Relaxed structures from a DFT study of interstitial B in GaAs (F-43m)

They can include metastable forms and reference structures, such as a clean host or a free molecule. Learned potentials proposed many of the starting structures, and made any amorphous part.

A periodic cell (As27BGa27, charge +3), relaxed in DD-RSH-CAM:
55
Lattice="-8.502 0 8.502 0 8.502 8.502 -8.502 8.502 0" pbc="T T T"
Ga -5.745 5.746 0.033
Ga -0.088 0.075 0.094
Ga -2.707 0.141 2.699
Ga -8.46 5.649 2.833
Ga -5.669 8.455 2.838
Ga -5.67 2.858 2.852
Ga -2.86 5.681 2.865
As -4.249 4.247 4.254
As -7.073 7.057 4.253
As -9.887 9.939 4.298
Ga -11.096 5.657 5.649
Ga -8.46 2.815 5.669
Ga -2.845 2.857 5.67
Ga -5.662 5.649 5.665
Ga -8.485 8.45 5.654
Ga -2.833 8.454 5.674
Ga -5.692 11.059 5.698
Ga -5.765 0.051 5.772
Ga -0.024 5.747 5.751
As -7.068 4.233 7.075
As -9.899 7.118 7.137
As -4.246 7.053 7.077
As -12.726 9.906 7.073
As -9.894 12.734 7.075
As -7.148 9.84 7.152
Ga -11.244 2.791 8.542
Ga -5.662 2.814 8.464
Ga -2.824 5.647 8.462
Ga -8.464 5.652 8.466
Ga -5.65 8.448 8.483
Ga -11.353 8.515 8.528
Ga -8.519 11.335 8.525
As -9.921 4.329 9.916
As -12.743 7.074 9.915
As -7.132 7.119 9.902
As -15.544 9.926 9.94
As -9.925 9.916 9.929
As -4.302 9.945 9.886
As -12.703 12.69 9.858
As -7.073 12.735 9.904
As -9.94 15.53 9.947
Ga -5.642 5.659 11.094
Ga -8.553 2.786 11.233
Ga -11.339 11.313 11.345
Ga -8.525 8.516 11.357
As -9.908 7.074 12.75
As -12.726 9.852 12.732
As -7.069 9.906 12.733
As -9.855 12.69 12.711
As -15.394 12.841 12.921
As -12.841 15.439 12.855
B -13.7 13.794 13.678
As -12.925 12.854 15.393
As -9.934 9.925 15.549
As -15.679 15.673 15.688

A periodic cell (As27BGa27, charge +2, atomic moments summing to 0.6 μB), relaxed in DD-RSH-CAM:
55
Lattice="-8.502 0 8.502 0 8.502 8.502 -8.502 8.502 0" pbc="T T T"
Ga -0.044 2.836 2.872
As -4.42 4.429 4.08
As -7.12 7.096 4.21
As -9.989 9.694 4.318
Ga -2.828 3.706 5.673
Ga -5.741 5.741 5.683
Ga -2.835 8.49 5.664
B -11.335 10.149 5.666
Ga -5.665 11.28 5.673
Ga -8.478 8.353 5.773
As -7.061 4.189 7.04
As -12.685 9.692 7.011
As -9.893 6.906 7.11
As -4.25 7.078 7.083
As -7.085 9.864 7.083
As -9.743 12.948 7.258
Ga -8.494 0.015 8.509
Ga -8.457 5.536 8.54
Ga -11.228 8.353 8.526
Ga -5.681 8.452 8.513
Ga -8.475 11.244 8.526
Ga -14.125 11.336 8.459
Ga -2.84 11.279 8.493
Ga -5.658 14.116 8.489
Ga -2.851 5.746 8.578
As -9.962 4.194 9.934
As -7.085 7.017 9.917
As -12.791 7.094 9.88
As -15.585 9.941 9.919
As -9.915 9.864 9.918
As -4.247 9.865 9.916
As -12.711 12.695 9.9
As -7.084 12.726 9.916
As -9.874 15.598 9.955
Ga -11.317 5.741 11.261
Ga -14.177 8.513 11.325
Ga -8.484 8.452 11.323
Ga -5.696 11.24 11.302
Ga -11.329 11.277 11.336
Ga -14.214 14.04 11.291
Ga -8.51 14.116 11.344
Ga -11.442 16.853 11.306
As -9.906 12.684 12.737
As -12.776 15.41 12.725
As -9.916 7.078 12.752
As -12.755 9.887 12.75
As -7.08 9.866 12.753
As -15.608 12.693 12.792
Ga -14.195 16.852 14.061
Ga -8.421 5.747 14.151
Ga -8.504 11.279 14.159
Ga -11.334 14.055 14.165
As -9.917 9.886 15.583
As -12.762 12.688 15.595
As -15.55 15.601 15.63

A periodic cell (As27BGa27, charge +1), relaxed in DD-RSH-CAM:
55
Lattice="-8.502 0 8.502 0 8.502 8.502 -8.502 8.502 0" pbc="T T T"
Ga -2.806 2.799 0.084
B -0.355 0.195 0.364
Ga -0.077 2.793 2.81
Ga -5.76 8.519 2.825
Ga -2.889 0.131 2.893
Ga -5.744 2.947 2.862
Ga -2.868 5.719 2.868
Ga -8.561 5.782 2.853
As -4.285 4.313 4.288
As -7.125 7.129 4.299
As -9.976 10.003 4.34
Ga -5.514 0.16 5.51
Ga -2.862 2.95 5.748
Ga -11.32 5.667 5.676
Ga -5.702 5.713 5.702
Ga -8.543 8.552 5.703
Ga -5.665 11.316 5.668
Ga -8.517 2.816 5.786
Ga -2.82 8.523 5.765
As -7.12 4.301 7.121
As -9.941 7.106 7.1
As -4.297 7.131 7.123
As -12.764 9.976 7.137
As -7.103 9.955 7.106
As -9.902 12.868 7.152
Ga -5.785 2.816 8.515
Ga -13.989 5.528 8.539
Ga -8.537 5.703 8.539
Ga -11.338 8.525 8.514
Ga -5.702 8.55 8.544
Ga -8.514 11.365 8.513
Ga -2.857 5.785 8.561
As -15.819 9.817 9.841
As -12.781 7.13 9.925
As -7.098 7.106 9.944
As -9.934 9.956 9.935
As -12.77 12.744 9.911
As -7.15 12.863 9.905
As -9.955 4.299 9.963
As -4.336 10.001 9.976
As -9.97 15.839 9.969
Ga -5.672 5.668 11.319
Ga -8.515 8.524 11.338
Ga -11.356 11.356 11.359
As -15.574 12.631 12.637
As -12.694 15.587 12.697
As -9.925 7.13 12.783
As -12.753 9.898 12.756
As -7.137 9.976 12.764
As -9.908 12.746 12.774
Ga -8.535 5.525 13.98
As -14.848 14.988 14.847
As -12.638 12.631 15.582
As -9.835 9.817 15.831
Ga -16.301 15.921 16.281

A periodic cell (As27BGa27, atomic moments summing to 0.6 μB), relaxed in DD-RSH-CAM:
55
Lattice="-8.502 0 8.502 0 8.502 8.502 -8.502 8.502 0" pbc="T T T"
Ga -2.838 0.028 2.831
Ga -5.663 2.86 2.844
Ga -8.513 5.707 2.822
As -4.226 4.284 4.242
As -7.027 7.071 4.154
As -9.918 9.977 4.204
Ga -8.411 8.536 5.491
Ga -5.67 5.683 5.645
Ga -5.653 0.03 5.654
Ga -8.503 2.869 5.65
Ga -2.827 2.85 5.664
Ga -11.325 5.699 5.693
B -6.928 9.927 6.273
As -9.857 7.157 7.005
As -4.281 7.158 7.039
As -7.083 4.283 7.068
As -12.749 9.956 7.08
As -9.948 12.822 7.075
As -7.716 9.551 7.942
Ga -14.139 5.708 8.442
Ga -8.503 0.04 8.482
Ga -5.665 2.874 8.493
Ga -8.498 5.726 8.467
Ga -2.871 5.747 8.477
Ga -11.272 8.557 8.453
Ga -5.608 8.446 8.631
Ga -8.684 11.606 8.766
As -12.704 7.118 9.846
As -9.926 4.301 9.868
As -15.588 9.955 9.897
As -4.228 9.979 9.916
As -12.751 12.803 9.905
As -9.924 15.632 9.901
As -7.071 7.041 9.984
As -9.997 9.978 10.013
As -7.02 12.861 9.955
Ga -8.507 2.895 11.289
Ga -11.329 5.704 11.306
Ga -14.13 8.525 11.26
Ga -8.498 8.531 11.335
Ga -11.37 11.399 11.367
Ga -14.162 14.168 11.366
As -9.919 7.108 12.746
As -12.731 9.946 12.681
As -7.08 9.949 12.75
As -15.603 12.787 12.735
As -9.92 12.802 12.752
As -12.741 15.609 12.752
Ga -14.165 11.31 14.037
Ga -11.332 8.559 14.131
Ga -8.49 5.703 14.163
As -12.794 12.747 15.516
As -9.923 9.957 15.567
As -15.584 15.629 15.569
Ga -11.349 11.391 16.955

A periodic cell (As27BGa27, charge -1), relaxed in DD-RSH-CAM:
55
Lattice="-8.502 0 8.502 0 8.502 8.502 -8.502 8.502 0" pbc="T T T"
B -7.498 7.913 0.452
Ga -7.945 6.497 1.959
Ga -8.494 11.195 2.728
Ga -5.738 2.889 2.864
As -4.242 4.267 4.248
As -7.096 7.111 4.204
As -9.954 9.903 4.23
Ga -5.733 5.652 5.62
Ga -8.52 8.487 5.641
Ga -5.651 0.058 5.708
Ga -2.784 2.892 5.667
Ga -2.9 8.497 5.67
Ga -5.692 11.329 5.652
As -7.114 4.218 7.065
As -9.935 7.072 7.063
As -4.334 7.068 7.066
As -7.126 9.921 7.068
As -12.682 9.957 7.076
As -9.913 12.824 7.128
Ga -5.696 2.776 8.468
Ga -13.969 5.555 8.46
Ga -3.021 5.579 8.509
Ga -8.512 5.657 8.479
Ga -11.307 8.505 8.515
Ga -5.724 8.5 8.504
Ga -8.501 11.359 8.511
Ga -2.917 11.352 8.531
Ga -0.895 8.373 8.599
As -15.463 9.719 9.843
As -7.036 12.794 9.846
As -9.909 4.217 9.912
As -12.681 7.063 9.945
As -7.122 7.075 9.931
As -4.353 9.949 9.946
As -9.915 9.952 9.94
As -12.851 12.651 9.95
As -10.388 15.377 10.221
Ga -5.719 5.636 11.345
Ga -11.267 5.667 11.368
Ga -14.045 8.51 11.426
Ga -8.505 8.527 11.356
Ga -11.255 11.429 11.414
Ga -3.072 8.54 11.473
As -9.76 12.928 12.588
As -15.658 12.712 12.744
As -9.885 7.104 12.821
As -12.707 9.98 12.761
As -7.116 9.95 12.801
As -12.867 15.544 12.844
Ga -8.616 11.414 14.104
Ga -11.256 14.104 14.071
Ga -16.914 14.265 14.29
As -10.075 10.017 15.549
As -12.675 12.701 15.488
As -15.328 15.622 15.733

A periodic cell (As27BGa27, charge -2, atomic moments summing to 0.5 μB), relaxed in DD-RSH-CAM:
55
Lattice="-8.502 0 8.502 0 8.502 8.502 -8.502 8.502 0" pbc="T T T"
Ga -8.582 8.522 0.367
Ga -5.687 2.851 2.849
Ga -6 8.567 2.858
As -9.804 9.913 4.111
As -4.242 4.281 4.232
As -7.158 7.012 4.334
Ga -2.634 2.872 5.444
Ga -5.681 5.667 5.672
Ga -8.565 8.491 5.684
Ga -8.517 2.772 5.769
Ga -14.204 8.559 5.809
As -12.499 10.018 6.836
As -7.095 4.293 7.087
As -9.966 7.093 7.133
As -4.275 7.103 7.091
As -7.115 9.928 7.081
As -9.921 12.771 7.059
Ga -5.273 3.153 8.221
Ga -11.329 2.856 8.517
Ga -14.201 5.735 8.52
Ga -8.529 5.672 8.53
Ga -2.852 5.669 8.489
Ga -11.434 8.545 8.515
Ga -5.695 8.522 8.519
Ga -8.525 11.355 8.509
As -14.512 9.58 8.841
As -7.113 7.107 9.948
As -9.951 9.931 9.928
As -4.261 9.927 9.942
As -7.115 12.778 9.941
As -9.886 4.228 9.966
As -12.833 7.154 9.993
As -12.7 12.848 9.992
As -10.053 15.485 9.998
B -15.934 9.623 10.196
Ga -16.8 11.181 11.129
Ga -11.362 5.696 11.281
Ga -5.702 5.696 11.388
Ga -8.537 8.523 11.375
Ga -11.394 11.292 11.377
Ga -8.579 14.121 11.403
Ga -11.386 16.983 11.397
As -12.857 9.867 12.745
As -15.642 12.733 12.716
As -9.937 7.074 12.769
As -7.09 9.928 12.793
As -9.959 12.679 12.835
As -12.815 15.608 12.837
Ga -11.348 8.526 14.172
Ga -14.191 11.366 14.158
Ga -16.962 14.191 14.201
Ga -11.368 14.161 14.206
As -12.798 12.761 15.631
As -9.922 9.845 15.695
As -15.688 15.656 15.681

A periodic cell (As27BGa27, charge -3), relaxed in DD-RSH-CAM:
55
Lattice="-8.502 0 8.502 0 8.502 8.502 -8.502 8.502 0" pbc="T T T"
Ga -2.817 2.832 0.019
Ga -8.497 8.489 0.338
Ga -6.001 8.485 2.837
Ga -5.687 2.816 2.888
Ga -11.41 8.459 2.96
As -9.71 9.894 4.04
As -4.231 4.279 4.234
As -7.191 7.015 4.362
Ga -2.474 2.966 5.315
Ga -11.389 5.728 5.731
Ga -5.689 5.681 5.67
Ga -8.637 8.45 5.741
Ga -5.688 11.335 5.653
Ga -8.546 2.812 5.751
Ga -14.307 8.744 6.11
As -12.316 10.093 6.648
As -7.121 4.332 7.076
As -4.272 7.105 7.099
As -7.133 9.905 7.083
As -9.898 12.785 7.065
As -10.112 7.192 7.237
Ga -5.181 3.205 8.002
Ga -8.587 5.731 8.487
Ga -2.843 5.683 8.515
Ga -5.706 8.518 8.536
Ga -8.56 11.313 8.518
Ga -5.713 14.141 8.548
Ga -11.827 8.764 8.67
As -14.34 9.634 8.679
As -10.012 9.919 9.944
As -12.744 12.829 9.943
As -9.837 4.192 9.95
As -12.848 7.017 10.044
As -7.128 7.097 9.956
As -4.254 9.909 9.963
As -7.148 12.72 9.979
As -10.034 15.521 10.015
B -15.747 9.573 10.083
Ga -16.676 11.113 11.015
Ga -11.322 5.635 11.288
Ga -8.556 8.517 11.383
Ga -11.423 11.312 11.379
Ga -8.6 14.112 11.427
Ga -14.158 14.234 11.408
As -12.863 9.833 12.731
As -15.609 12.702 12.673
As -9.939 7.048 12.782
As -7.114 9.919 12.839
As -10.019 12.712 12.851
As -12.896 15.687 12.941
Ga -11.343 8.534 14.179
Ga -16.944 14.142 14.169
As -12.787 12.729 15.623
As -9.891 9.832 15.698
As -15.695 15.541 15.685

A periodic cell (As27BGa27, charge +1), relaxed in HSE06:
55
Lattice="-8.502 0 8.502 0 8.502 8.502 -8.502 8.502 0" pbc="T T T"
Ga -5.491 5.531 0.042
Ga -2.811 2.805 0.085
B -0.353 0.206 0.367
Ga -0.082 2.806 2.818
Ga -8.55 5.778 2.847
Ga -5.758 8.514 2.818
Ga -2.886 0.126 2.891
Ga -5.731 2.935 2.867
Ga -2.871 5.712 2.871
As -4.295 4.317 4.294
As -7.126 7.134 4.296
As -9.97 9.994 4.333
Ga -5.506 0.152 5.504
Ga -2.871 2.935 5.731
Ga -11.314 5.671 5.68
Ga -5.708 5.718 5.707
Ga -8.545 8.549 5.705
Ga -5.666 11.306 5.672
Ga -8.512 2.813 5.78
Ga -2.815 8.512 5.765
As -7.122 4.296 7.124
As -9.944 7.114 7.111
As -4.299 7.133 7.129
As -12.767 9.971 7.13
As -7.113 9.953 7.112
As -9.911 12.843 7.133
Ga -5.779 2.814 8.514
Ga -8.538 5.706 8.539
Ga -2.844 5.781 8.547
Ga -11.344 8.532 8.517
Ga -5.705 8.553 8.546
Ga -8.516 11.371 8.516
As -12.773 7.122 9.924
As -7.106 7.113 9.944
As -15.825 9.831 9.853
As -9.931 9.954 9.931
As -12.766 12.751 9.91
As -7.134 12.845 9.912
As -9.955 4.301 9.958
As -4.328 9.993 9.973
As -9.966 15.839 9.968
Ga -5.679 5.669 11.313
Ga -8.516 8.532 11.341
Ga -11.355 11.354 11.354
As -15.577 12.637 12.65
As -12.69 15.579 12.69
As -9.924 7.125 12.773
As -12.75 9.893 12.755
As -7.127 9.97 12.765
As -9.911 12.748 12.771
Ga -8.543 5.531 13.986
As -14.864 14.999 14.86
As -12.643 12.637 15.584
As -9.842 9.825 15.833
Ga -16.289 15.955 16.284

A periodic cell (As27BGa27, charge +1), relaxed in DD-RSH-CAM:
55
Lattice="-8.502 0 8.502 0 8.502 8.502 -8.502 8.502 0" pbc="T T T"
Ga -5.494 5.515 0.041
Ga -2.817 2.809 0.086
B -0.346 0.24 0.379
Ga -0.09 2.819 2.832
Ga -8.548 5.772 2.847
Ga -5.76 8.528 2.824
Ga -2.872 0.114 2.875
Ga -5.739 2.926 2.869
Ga -2.881 5.719 2.874
As -4.293 4.304 4.292
As -7.119 7.128 4.29
As -9.977 9.99 4.336
Ga -5.499 0.121 5.493
Ga -0.048 5.52 5.492
Ga -2.876 2.927 5.744
Ga -11.312 5.668 5.675
Ga -5.703 5.711 5.702
Ga -8.543 8.541 5.699
Ga -5.672 11.312 5.673
Ga -8.517 2.816 5.782
Ga -2.816 8.521 5.764
As -7.12 4.296 7.12
As -9.946 7.112 7.108
As -4.292 7.129 7.12
As -7.11 9.944 7.107
As -12.785 9.961 7.132
As -9.916 12.839 7.141
Ga -5.782 2.821 8.521
Ga -8.538 5.704 8.536
Ga -2.842 5.779 8.545
Ga -11.352 8.524 8.517
Ga -5.701 8.544 8.54
Ga -8.514 11.361 8.513
As -12.794 7.122 9.925
As -7.106 7.109 9.942
As -15.83 9.854 9.869
As -9.93 9.943 9.929
As -12.762 12.749 9.91
As -7.139 12.84 9.914
As -9.942 15.833 9.947
As -9.962 4.309 9.962
As -4.33 9.987 9.973
Ga -5.676 5.669 11.311
Ga -8.515 8.523 11.346
Ga -11.351 11.348 11.35
As -15.574 12.644 12.648
As -12.678 15.571 12.678
As -9.928 7.121 12.783
As -12.751 9.905 12.76
As -7.128 9.962 12.776
As -9.909 12.742 12.767
As -14.894 14.983 14.88
As -12.639 12.636 15.576
As -9.846 9.836 15.833
Ga -16.237 16.082 16.279

A periodic cell (As27BGa27, atomic moments summing to 0.6 μB), relaxed in r2SCAN:
55
Lattice="-8.502 0 8.502 0 8.502 8.502 -8.502 8.502 0" pbc="T T T"
Ga -8.457 8.461 0.114
Ga -5.768 5.707 0.186
Ga -2.783 0.066 2.797
Ga -5.654 2.877 2.852
Ga -8.542 5.693 2.906
As -4.246 4.294 4.28
As -7.089 7.129 4.274
As -9.916 9.966 4.269
Ga -5.508 0.25 5.41
Ga -8.534 2.877 5.728
Ga -2.803 2.905 5.697
Ga -11.403 5.722 5.709
Ga -5.672 5.716 5.687
Ga -8.512 8.541 5.684
As -7.088 4.297 7.105
As -9.931 7.117 7.095
As -4.25 7.125 7.11
As -12.745 9.99 7.092
As -7.086 9.957 7.097
As -9.894 12.815 7.131
Ga -5.687 2.876 8.518
Ga -8.516 5.706 8.52
Ga -2.836 5.729 8.54
Ga -11.352 8.528 8.496
Ga -5.67 8.547 8.519
Ga -8.503 11.348 8.526
As -9.934 4.28 9.92
As -7.084 7.121 9.929
As -15.568 9.951 9.947
As -9.955 9.956 9.928
As -4.249 9.965 9.93
As -12.753 12.783 9.928
As -12.743 7.141 9.965
As -7.145 12.729 10.021
As -9.923 15.619 9.976
Ga -8.521 2.828 11.298
Ga -11.335 5.697 11.346
Ga -5.676 5.696 11.339
Ga -8.513 8.536 11.32
Ga -14.159 8.56 11.381
Ga -11.351 11.377 11.369
As -7.149 10.024 12.72
As -15.608 12.7 12.683
As -12.667 15.653 12.651
As -9.946 7.153 12.755
As -12.746 9.97 12.809
As -9.963 12.786 12.823
Ga -8.58 5.607 14.028
Ga -11.325 8.563 14.225
Ga -14.173 11.403 14.205
As -14.98 15.19 14.688
As -9.863 9.903 15.667
As -12.806 12.828 15.677
B -15.688 15.585 16.404
Ga -11.346 11.363 16.984
